Crystal record: BePo (F-43m)

The starting structure is a calculated one from the Materials Cloud three-dimensional crystals database, as copied in the data set Massive Atomic Diversity.

Method
Our DFT code relaxed the cell in HSE06, with our DFT code's soft PAW datasets, plane waves to 600 eV, Gaussian smearing of 0.02 eV. That geometry also served for the hybrid HISS+SOC (our DFT code). A copy was also relaxed with r2SCAN (our DFT code).

Computing times, on virtual CPUs of a shared AMD EPYC server
Method | k-points | One run
HSE06 (our DFT code) | 9×9×9 | 67 s on 4 CPUs
HSE06 (VASP) | 4×4×4 | not given
r2SCAN (our DFT code) | 9×9×9 | 17 s on 1 CPU
LAK (VASP) | 9×9×9 | not given
TASK (VASP) | 9×9×9 | not given
HISS+SOC (our DFT code) | 5×5×5 | 1.7 min on 2 CPUs
One run is the wall time to compute the 2-atom cell from scratch, at fixed geometry with those k-points, plus any analysis of its bands, orbitals and charges, which differs between methods. Semilocal runs correct the energies, forces and stresses of HSE06 (VASP) for a coarse k-mesh, and a single run's time leaves them out.

Spin-orbit coupling splits the 6p bands of Po by 2 eV or more, so the gaps, masses and densities of states of a method without it are rough. HISS is a doubly range-separated hybrid on PBE, with exact exchange only at middle range.

Structure
data_BePo
_symmetry_space_group_name_H-M 'F-43m'
_symmetry_Int_Tables_number 216
_cell_length_a 5.838
_cell_length_b 5.838
_cell_length_c 5.838
_cell_angle_alpha 90
_cell_angle_beta 90
_cell_angle_gamma 90
loop_
_atom_site_label
_atom_site_fract_x
_atom_site_fract_y
_atom_site_fract_z
Be1 0 0 0
Po1 0.25 0.25 0.25

Properties
Property | HSE06 | r2SCAN | HISS+SOC
Band gap (eV) | 2.19 | 1.97 | 1.54
Formation energy (eV/atom) | −0.179 | −0.131 | n/a
Volume per atom (Å³) | 24.87 | 25.29 | n/a
Harmonic-mean electron mass (m_e) | n/a | 0.346 | n/a

In HSE06 the gap is indirect; the valence edge is mainly Po p; the conduction edge is mainly Be p and Po s. TASK in the program VASP disagrees on the band gap, giving 2.78 eV.

Experiment
The measured lattice constant a is 5.827 Å (quoted by Wikipedia, n.d.), while HSE06 gives 5.838 Å. The measured volume per atom is 24.73 Å³ (quoted by Wikipedia, n.d.), while HSE06 gives 24.87 Å³.

Stability
At 0 K, PBEsol in our DFT code finds no imaginary vibration at the zone centre.